Relaxed structures: TlNiO3

Films of TlNiO3 with (100) faces were cut to different thicknesses. Each has the bulk's composition, and bare surfaces. The in-plane lattice was held at the bulk's, and all atoms relaxed.

TlNiO3 (Pnma), spin-polarized, relaxed in r2SCAN:
{"group": "Pnma", "cell": {"a": 5.351, "b": 7.568, "c": 5.238}, "sites": [["Ni", "4a", 0, 0, 0], ["O", "4c", 0.0409, 0.75, 0.1023], ["O", "8d", 0.2077, 0.5558, 0.7049], ["Tl", "4c", 0.0476, 0.25, 0.4849]]}

TlNiO3 (Pnma), spin-polarized, relaxed in PBEsol (doubtful):
{"group": "Pnma", "cell": {"a": 5.31, "b": 7.585, "c": 5.206}, "sites": [["Ni", "4a", 0, 0, 0], ["O", "4c", 0.0362, 0.75, 0.0985], ["O", "8d", 0.2119, 0.5556, 0.7096], ["Tl", "4c", 0.0446, 0.25, 0.4855]]}

The (100) surface of TlNiO3 (Pnma), 5.3 Å film, spin-polarized, relaxed in r2SCAN:
20
Lattice="7.5671 0 0 0 5.238 0 0 0 17.9061" pbc="T T F"
O 3.911 4.19 6.699
O 7.44 4.19 6.699
Tl 5.675 0.036 7.523
O 5.675 2.267 7.482
Tl 1.892 5.101 7.452
Ni 3.811 2.712 7.755
Ni 7.539 2.712 7.755
O 1.892 2.95 7.965
O 0.227 1.015 8.43
O 3.557 1.015 8.43
O 4.01 3.634 9.476
O 7.341 3.634 9.476
O 5.675 0.331 9.941
Ni 0.028 0.093 10.151
Ni 3.756 0.093 10.151
Tl 1.892 2.655 10.383
O 1.892 4.887 10.424
Tl 5.675 2.482 10.454
O 0.127 1.571 11.207
O 3.656 1.571 11.207

The (100) surface of TlNiO3 (Pnma), 5.3 Å film, spin-polarized, relaxed in PBEsol:
20
Lattice="7.5843 0 0 0 5.2065 0 0 0 17.9061" pbc="T T F"
O 3.911 4.126 6.698
O 7.466 4.126 6.698
Tl 1.896 5.072 7.363
Tl 5.688 0.061 7.492
O 5.688 2.312 7.481
Ni 3.825 2.708 7.802
Ni 7.552 2.708 7.802
O 1.896 2.921 8.019
O 0.195 0.999 8.382
O 3.597 0.999 8.382
O 3.987 3.602 9.524
O 7.389 3.602 9.524
O 5.688 0.318 9.887
Ni 0.033 0.105 10.104
Ni 3.76 0.105 10.104
Tl 1.896 2.664 10.414
O 1.896 4.915 10.425
Tl 5.688 2.469 10.543
O 0.119 1.523 11.208
O 3.673 1.523 11.208

The (100) surface of TlNiO3 (Pnma), 8.0 Å film, spin-polarized, relaxed in r2SCAN:
30
Lattice="7.5671 0 0 0 5.238 0 0 0 20.5615" pbc="T T F"
O 3.832 4.151 6.676
O 7.519 4.151 6.676
O 5.675 2.236 7.2
Tl 5.675 5.181 7.427
Tl 1.892 5.05 7.566
Ni 3.882 2.629 7.704
Ni 7.469 2.629 7.704
O 1.892 2.688 7.86
O 3.799 0.954 8.525
O 7.552 0.954 8.525
O 4.189 3.647 9.337
O 7.162 3.647 9.337
O 1.892 4.861 9.961
Tl 1.892 2.666 10.079
Ni 0 0 10.281
Ni 3.784 0 10.281
Tl 5.675 2.572 10.483
O 5.675 0.377 10.601
O 0.405 1.591 11.224
O 3.379 1.591 11.224
O 0.015 4.284 12.036
O 3.768 4.284 12.036
O 5.675 2.55 12.701
Ni 0.098 2.609 12.857
Ni 3.685 2.609 12.857
Tl 5.675 0.188 12.995
Tl 1.892 0.057 13.135
O 1.892 3.002 13.361
O 0.049 1.087 13.886
O 3.735 1.087 13.886

The (100) surface of TlNiO3 (Pnma), 8.0 Å film, spin-polarized, relaxed in PBEsol (doubtful):
30
Lattice="7.5843 0 0 0 5.2065 0 0 0 20.5615" pbc="T T F"
O 3.85 3.973 6.673
O 7.526 3.973 6.673
O 5.688 2.121 7.22
Tl 5.688 5.008 7.474
Tl 1.896 4.916 7.551
Ni 3.903 2.498 7.732
Ni 7.473 2.498 7.732
O 1.896 2.576 7.879
O 3.824 0.847 8.545
O 7.552 0.847 8.545
O 4.2 3.606 9.31
O 7.176 3.606 9.31
O 1.896 4.841 9.957
Tl 1.896 2.637 10.077
Ni 0 0 10.281
Ni 3.792 0 10.281
Tl 5.688 2.57 10.485
O 5.688 0.365 10.605
O 0.408 1.6 11.251
O 3.384 1.6 11.251
O 0.032 4.36 12.016
O 3.76 4.36 12.016
O 5.688 2.63 12.683
Ni 0.111 2.708 12.829
Ni 3.681 2.708 12.829
Tl 5.688 0.291 13.01
Tl 1.896 0.199 13.088
O 1.896 3.085 13.342
O 0.058 1.233 13.888
O 3.734 1.233 13.888

The (100) surface of TlNiO3 (Pnma), 10.6 Å film, spin-polarized, relaxed in r2SCAN:
40
Lattice="7.5671 0 0 0 5.238 0 0 0 23.2169" pbc="T T F"
O 3.934 4.226 6.676
O 7.417 4.226 6.676
O 5.675 2.191 7.333
Tl 1.892 5.123 7.425
Tl 5.675 0.002 7.612
Ni 3.849 2.696 7.682
Ni 7.501 2.696 7.682
O 1.892 2.944 7.783
O 0.323 1.045 8.577
O 3.46 1.045 8.577
O 4.143 3.649 9.322
O 7.208 3.649 9.322
O 5.675 0.509 10.005
Tl 1.892 2.554 10.014
Ni 3.812 0.013 10.246
Ni 7.539 0.013 10.246
O 1.892 4.754 10.417
Tl 5.675 2.662 10.582
O 0.381 1.574 11.305
O 3.402 1.574 11.305
O 4.165 4.193 11.912
O 7.186 4.193 11.912
Tl 1.892 0.043 12.635
O 5.675 2.135 12.8
Ni 0.028 2.632 12.971
Ni 3.756 2.632 12.971
O 1.892 3.128 13.212
Tl 5.675 5.173 13.202
O 0.359 1.03 13.894
O 3.424 1.03 13.894
O 4.107 3.664 14.639
O 7.244 3.664 14.639
O 5.675 0.325 15.434
Ni 0.066 0.077 15.535
Ni 3.718 0.077 15.535
Tl 1.892 2.621 15.605
Tl 5.675 2.504 15.792
O 1.892 4.81 15.884
O 0.15 1.607 16.54
O 3.634 1.607 16.54

The (100) surface of TlNiO3 (Pnma), 10.6 Å film, spin-polarized, relaxed in PBEsol (doubtful):
40
Lattice="7.5843 0 0 0 5.2065 0 0 0 23.2169" pbc="T T F"
O 3.91 4.071 6.69
O 7.466 4.071 6.69
O 5.688 2.158 7.316
Tl 1.896 5.033 7.454
Tl 5.688 5.133 7.611
Ni 3.873 2.608 7.745
Ni 7.504 2.608 7.745
O 1.896 2.825 7.929
O 0.179 0.956 8.543
O 3.613 0.956 8.543
O 4.178 3.68 9.309
O 7.198 3.68 9.309
O 5.688 0.56 10.131
Tl 1.896 2.669 10.137
Ni 3.846 0.074 10.245
Ni 7.531 0.074 10.245
O 1.896 4.882 10.342
Tl 5.688 2.715 10.615
O 0.357 1.657 11.345
O 3.435 1.657 11.345
O 4.149 4.26 11.872
O 7.227 4.26 11.872
Tl 1.896 0.112 12.602
O 5.688 2.279 12.875
Ni 0.053 2.678 12.972
Ni 3.739 2.678 12.972
Tl 5.688 0.065 13.08
O 1.896 3.163 13.086
O 0.386 1.076 13.908
O 3.406 1.076 13.908
O 3.971 3.559 14.674
O 7.405 3.559 14.674
O 5.688 0.221 15.288
Ni 0.08 0.005 15.472
Ni 3.712 0.005 15.472
Tl 1.896 2.53 15.606
Tl 5.688 2.429 15.763
O 1.896 4.762 15.901
O 0.118 1.468 16.527
O 3.674 1.468 16.527
